Relaxed structures: IrPd3Al4

In IrPd3Al4, one Al atom in 16 (next to 6 Al, 2 Ir and 5 Pd) was replaced by Si, Ga or In. All runs used one cell of 32 atoms, in which the atoms and the lattice relaxed.

Si substituting for Al (next to 6 Al, 2 Ir and 5 Pd) in IrPd3Al4 (R3), 1 in 16, relaxed in r2SCAN:
32
Lattice="0.0038 -0.0171 -8.2917 0.0101 7.965 2.7802 6.9095 3.9838 -2.7589" pbc="T T T"
Al 5.818 5.338 -9.112
Ir 6.917 11.879 -8.226
Al 3.444 1.977 -8.014
Pd 1.01 2.591 -7.162
Pd 5.239 3.769 -7.173
Pd 4.488 8.589 -7.141
Al 2.844 4.335 -6.363
Al 5.191 6.234 -6.365
Al 2.371 7.318 -6.353
Si 6.304 10.303 -6.351
Ir 3.454 1.987 -5.528
Ir 6.901 8.023 -5.549
Al 0.014 3.959 -5.275
Pd 0.691 1.561 -4.38
Pd 4.472 4.598 -4.392
Pd 1.754 5.786 -4.369
Pd 4.154 7.523 -4.383
Al 2.368 3.343 -3.585
Al 6.288 6.327 -3.601
Al 1.752 8.24 -3.576
Al 5.81 9.315 -3.57
Al 3.469 5.955 -2.483
Al 6.919 11.941 -2.457
Pd 1.741 1.802 -1.623
Pd 4.168 3.53 -1.605
Pd 0.992 6.588 -1.646
Pd 5.215 7.772 -1.618
Al 1.738 4.251 -0.843
Al 2.83 8.325 -0.818
Al 5.184 10.217 -0.837
Ir 3.447 5.984 0.004
Pd 0.695 5.537 1.135

Si substituting for Al (next to 6 Al, 2 Ir and 5 Pd) in IrPd3Al4 (R3), 1 in 16, relaxed in PBEsol:
32
Lattice="0.0042 -0.0167 -8.2869 0.0108 7.9375 2.7782 6.8841 3.971 -2.7578" pbc="T T T"
Al 5.801 5.318 -9.105
Ir 6.893 11.84 -8.228
Al 3.435 1.969 -8.014
Pd 1.007 2.582 -7.158
Pd 5.219 3.758 -7.17
Pd 4.473 8.558 -7.136
Al 2.834 4.323 -6.357
Al 5.17 6.212 -6.359
Al 2.367 7.291 -6.347
Si 6.28 10.274 -6.345
Ir 3.441 1.98 -5.528
Ir 6.876 7.996 -5.549
Al 0.014 3.948 -5.276
Pd 0.69 1.556 -4.377
Pd 4.454 4.581 -4.39
Pd 1.745 5.768 -4.368
Pd 4.141 7.497 -4.381
Al 2.361 3.331 -3.58
Al 6.266 6.308 -3.596
Al 1.741 8.21 -3.571
Al 5.791 9.281 -3.567
Al 3.456 5.936 -2.487
Al 6.895 11.901 -2.462
Pd 1.735 1.798 -1.623
Pd 4.155 3.519 -1.605
Pd 0.988 6.564 -1.646
Pd 5.195 7.746 -1.619
Al 1.729 4.235 -0.84
Al 2.821 8.3 -0.814
Al 5.163 10.18 -0.832
Ir 3.436 5.962 0
Pd 0.695 5.519 1.133

Si substituting for Al (next to 6 Al, 2 Ir and 5 Pd) in IrPd3Al4 (R3), 1 in 16, relaxed in HSE06:
32
Lattice="0.0043 -0.0205 -8.2738 0.0125 7.9636 2.7774 6.91 3.9836 -2.7517" pbc="T T T"
Al 5.813 5.325 -9.092
Ir 6.921 11.873 -8.211
Al 3.451 1.975 -7.998
Pd 1.003 2.584 -7.137
Pd 5.239 3.777 -7.146
Pd 4.479 8.579 -7.118
Al 2.856 4.326 -6.353
Al 5.191 6.241 -6.354
Al 2.366 7.306 -6.34
Si 6.318 10.296 -6.337
Ir 3.453 1.983 -5.522
Ir 6.902 8.022 -5.542
Al 0.013 3.96 -5.265
Pd 0.698 1.557 -4.361
Pd 4.465 4.59 -4.374
Pd 4.164 7.514 -4.365
Pd 1.757 5.792 -4.349
Al 2.362 3.335 -3.581
Al 6.299 6.32 -3.593
Al 1.751 8.247 -3.569
Al 5.801 9.308 -3.567
Al 3.474 5.953 -2.477
Al 6.922 11.939 -2.449
Pd 1.741 1.812 -1.612
Pd 4.178 3.524 -1.593
Pd 0.986 6.581 -1.633
Pd 5.216 7.778 -1.607
Al 1.738 4.259 -0.843
Al 2.841 8.319 -0.819
Al 5.186 10.223 -0.835
Ir 3.447 5.983 -0.001
Pd 0.705 5.533 1.14

Ga substituting for Al (next to 6 Al, 2 Ir and 5 Pd) in IrPd3Al4 (R3), 1 in 16, relaxed in r2SCAN:
32
Lattice="-0.0029 0.0001 -8.2956 0.0024 7.9863 2.7651 6.9145 3.9944 -2.7629" pbc="T T T"
Al 5.808 5.362 -9.132
Al 3.448 1.998 -8.027
Pd 1.004 2.618 -7.16
Pd 5.215 3.817 -7.15
Pd 4.451 8.6 -7.165
Al 2.829 4.358 -6.371
Al 5.185 6.265 -6.371
Al 2.354 7.352 -6.368
Ga 6.291 10.335 -6.371
Ir 3.456 1.999 -5.538
Al 0.001 3.988 -5.26
Pd 0.685 1.561 -4.397
Pd 4.465 4.618 -4.393
Pd 1.775 5.801 -4.397
Pd 4.146 7.555 -4.394
Al 2.359 3.354 -3.603
Al 6.286 6.353 -3.605
Al 1.733 8.263 -3.607
Al 5.816 9.349 -3.599
Ir 0.003 3.984 -2.765
Ir 6.914 4 -2.773
Al -0.001 -0.001 -2.496
Al 3.462 5.988 -2.494
Pd 1.758 1.811 -1.63
Pd 4.142 3.559 -1.63
Pd 1.016 6.612 -1.623
Pd 5.219 7.804 -1.626
Al 1.732 4.266 -0.841
Al 2.829 8.351 -0.844
Al 5.185 10.26 -0.848
Ir 3.455 5.991 -0.004
Pd 0.687 5.555 1.14

Ga substituting for Al (next to 6 Al, 2 Ir and 5 Pd) in IrPd3Al4 (R3), 1 in 16, relaxed in PBEsol:
32
Lattice="-0.0024 -0.0001 -8.291 0.0026 7.9563 2.7638 6.8889 3.9796 -2.7616" pbc="T T T"
Al 5.791 5.337 -9.123
Al 3.439 1.99 -8.027
Pd 1.001 2.606 -7.155
Pd 4.436 8.566 -7.161
Pd 5.195 3.804 -7.146
Al 2.818 4.344 -6.364
Al 5.163 6.24 -6.364
Al 2.349 7.322 -6.361
Ga 6.267 10.302 -6.363
Ir 3.443 1.991 -5.538
Al 0 3.977 -5.262
Pd 0.685 1.556 -4.394
Pd 4.448 4.598 -4.391
Pd 1.766 5.781 -4.394
Pd 4.132 7.527 -4.391
Al 2.353 3.341 -3.598
Al 6.263 6.333 -3.6
Al 1.722 8.229 -3.602
Al 5.797 9.313 -3.596
Ir 0.003 3.969 -2.768
Al 0 0 -2.5
Al 3.449 5.965 -2.497
Pd 1.751 1.806 -1.629
Pd 4.128 3.547 -1.63
Pd 1.011 6.585 -1.623
Pd 5.199 7.776 -1.626
Al 1.723 4.248 -0.838
Al 2.819 8.322 -0.84
Al 5.164 10.219 -0.842
Ir 0 0.005 -0.016
Ir 3.443 5.969 -0.008
Pd 0.687 5.535 1.138

Ga substituting for Al (next to 6 Al, 2 Ir and 5 Pd) in IrPd3Al4 (R3), 1 in 16, relaxed in HSE06:
32
Lattice="-0.0028 0.0008 -8.2727 0.0019 7.9904 2.7568 6.9175 3.9964 -2.7556" pbc="T T T"
Al 5.802 5.356 -9.111
Al 3.453 1.999 -8.007
Pd 0.997 2.615 -7.131
Pd 5.217 3.83 -7.122
Pd 4.443 8.598 -7.138
Al 2.84 4.355 -6.359
Al 5.187 6.279 -6.359
Al 2.345 7.35 -6.356
Ga 6.303 10.337 -6.361
Ir 3.457 1.999 -5.53
Al 0 3.993 -5.247
Pd 0.694 1.558 -4.376
Pd 4.459 4.615 -4.373
Pd 1.778 5.813 -4.378
Pd 4.155 7.554 -4.374
Al 2.35 3.349 -3.599
Al 6.299 6.352 -3.601
Al 1.73 8.278 -3.602
Al 5.808 9.349 -3.598
Ir 0.003 3.985 -2.763
Al -0.001 0 -2.491
Al 3.463 5.991 -2.489
Pd 1.759 1.821 -1.616
Pd 4.148 3.558 -1.619
Pd 1.01 6.611 -1.609
Pd 5.222 7.818 -1.615
Al 5.187 10.276 -0.85
Al 1.731 4.28 -0.844
Al 2.84 8.35 -0.849
Ir 0 0.007 -0.019
Ir 3.457 5.994 -0.011
Pd 0.695 5.554 1.144

In substituting for Al (next to 6 Al, 2 Ir and 5 Pd) in IrPd3Al4 (R3), 1 in 16, relaxed in r2SCAN:
32
Lattice="-0.0138 0.0239 -8.3229 -0.014 8.0245 2.7515 6.9398 4.0081 -2.7743" pbc="T T T"
Al 5.796 5.423 -9.174
Al 3.433 2.022 -8.063
Pd 0.992 2.644 -7.19
Pd 4.407 8.623 -7.225
Pd 5.197 3.874 -7.138
Al 2.815 4.388 -6.406
Al 5.183 6.308 -6.399
Al 2.327 7.408 -6.409
In 6.288 10.41 -6.398
Ir 3.468 2.021 -5.568
Al -0.001 3.992 -5.276
Al 6.932 4.02 -5.291
Pd 0.68 1.556 -4.432
Pd 4.472 4.649 -4.412
Pd 1.829 5.823 -4.445
Pd 4.152 7.609 -4.424
Al 1.738 8.315 -3.656
Al 2.355 3.365 -3.641
Al 6.293 6.392 -3.619
Al 5.836 9.387 -3.61
Ir 0.011 3.935 -2.758
Al 3.471 6.038 -2.513
Pd 4.094 3.607 -1.669
Pd 1.771 1.824 -1.646
Pd 1.056 6.651 -1.581
Pd 5.23 7.851 -1.633
Al 2.831 8.403 -0.883
Al 5.181 10.335 -0.897
Al 1.718 4.287 -0.834
Ir 0.01 0.066 -0.057
Ir 3.464 6.015 -0.012
Pd 0.671 5.58 1.155

In substituting for Al (next to 6 Al, 2 Ir and 5 Pd) in IrPd3Al4 (R3), 1 in 16, relaxed in PBEsol:
32
Lattice="-0.0134 0.0225 -8.3169 -0.0139 7.9922 2.7509 6.9141 3.9914 -2.7719" pbc="T T T"
Al 5.779 5.392 -9.162
Al 3.425 2.012 -8.062
Pd 0.988 2.63 -7.183
Pd 4.392 8.584 -7.221
Pd 5.177 3.857 -7.131
Al 2.804 4.372 -6.398
Al 5.161 6.28 -6.39
Al 2.322 7.375 -6.401
In 6.263 10.368 -6.39
Ir 3.456 2.011 -5.568
Al -0.004 3.982 -5.276
Al 6.907 4.005 -5.291
Pd 0.68 1.552 -4.428
Pd 4.455 4.626 -4.41
Pd 1.82 5.8 -4.442
Pd 4.138 7.578 -4.42
Al 2.349 3.35 -3.634
Al 6.269 6.369 -3.612
Al 1.726 8.277 -3.647
Al 5.816 9.348 -3.607
Ir 0.011 3.919 -2.761
Al 3.456 6.012 -2.515
Pd 4.079 3.593 -1.668
Pd 1.762 1.818 -1.644
Pd 1.051 6.622 -1.58
Pd 5.21 7.819 -1.632
Al 2.82 8.372 -0.878
Al 5.161 10.288 -0.886
Al 1.709 4.268 -0.831
Ir 0.011 0.064 -0.059
Ir 3.451 5.991 -0.016
Pd 0.672 5.558 1.151

In substituting for Al (next to 6 Al, 2 Ir and 5 Pd) in IrPd3Al4 (R3), 1 in 16, relaxed in HSE06:
32
Lattice="-0.0133 0.0277 -8.2985 -0.0158 8.0292 2.7398 6.9415 4.0109 -2.7684" pbc="T T T"
Al 5.787 5.422 -9.157
Al 3.439 2.027 -8.041
Pd 0.986 2.644 -7.161
Pd 4.397 8.624 -7.196
Pd 5.2 3.889 -7.116
Al 2.826 4.39 -6.393
Al 5.184 6.323 -6.387
Al 2.314 7.41 -6.402
In 6.294 10.417 -6.391
Ir 3.469 2.024 -5.558
Al -0.002 3.999 -5.263
Al 6.933 4.026 -5.281
Pd 0.691 1.555 -4.412
Pd 4.466 4.649 -4.394
Pd 1.83 5.838 -4.428
Pd 4.159 7.61 -4.404
Al 1.735 8.334 -3.655
Al 2.346 3.363 -3.635
Al 6.306 6.391 -3.621
Al 5.825 9.387 -3.611
Ir 0.008 3.94 -2.759
Al 3.468 6.04 -2.509
Pd 4.097 3.606 -1.659
Pd 1.771 1.835 -1.633
Pd 1.048 6.652 -1.569
Pd 5.23 7.865 -1.623
Al 2.841 8.402 -0.89
Al 5.183 10.354 -0.905
Al 1.716 4.303 -0.84
Ir 0.01 0.066 -0.064
Ir 3.465 6.019 -0.021
Pd 0.678 5.578 1.156
